Computed properties of InGaAl2B2Sb6 (C2)

InGaAl2B2Sb6 was derived from InAlBSb3 (Imm2; itself made from InGaAlSb3 by substitution) by replacing 50% of the In by Ga in an ordered pattern.

Method
r2SCAN: meta-GGA DFT (our DFT code), gave the structure
HSE06: hybrid DFT (VASP), at the r2SCAN geometry
PBEsol: plane-wave DFT (our DFT code), relaxed for itself

Computing times, on virtual CPUs of a shared AMD EPYC server
Method | k-points | One run
r2SCAN (our DFT code) | 5×5×5 | 3.8 min on 1 CPU
PBEsol (our DFT code) | 5×5×5 | 2.2 min on 1 CPU
LAK (VASP) | 5×5×5 | not given
v2-sregTM (VASP) | 5×5×5 | not given
HISS (our DFT code) | 5×5×5 | 2.4 min on 8 CPUs
HSE06 (VASP) | 6×6×6 | not given
One run is the wall time to compute the 12-atom cell from scratch, at fixed geometry with those k-points, plus any analysis of its bands, orbitals and charges, which differs between methods. HSE06 (VASP) takes its exact exchange from every second k-point along each axis.

Spin-orbit coupling is left out of the properties listed below, though the crystal holds Sb.

Properties
Property | r2SCAN | HSE06 | PBEsol
Band gap (eV) | 0.03 | 0.40 | 0.00
Formation energy (eV/atom) | 0.116 | n/a | 0.218
Volume per atom (Å³) | 26.21 | n/a | 25.78
Bulk modulus (GPa) | 62 | n/a | 61

The r2SCAN gap is so narrow that the bands may be crossed or inverted.

Stability
At 0 K, PBEsol finds no imaginary vibration at the zone centre. In r2SCAN it is unstable against its elements.

Structure
data_InGaAl2B2Sb6
_symmetry_space_group_name_H-M 'C2'
_symmetry_Int_Tables_number 5
_cell_length_a 5.879
_cell_length_b 18.199
_cell_length_c 5.88
_cell_angle_alpha 90
_cell_angle_beta 90.17
_cell_angle_gamma 90
loop_
_atom_site_label
_atom_site_fract_x
_atom_site_fract_y
_atom_site_fract_z
B1 0 0.5017 0.5
B2 0 0.0005 0
Al1 0 0.6601 0
Al2 0 0.1585 0.5
Ga1 0 0.8425 0.5
In1 0 0.3375 0
Sb1 0.263 0.2468 0.2647
Sb2 0.2552 0.4334 0.744
Sb3 0.2511 0.5694 0.245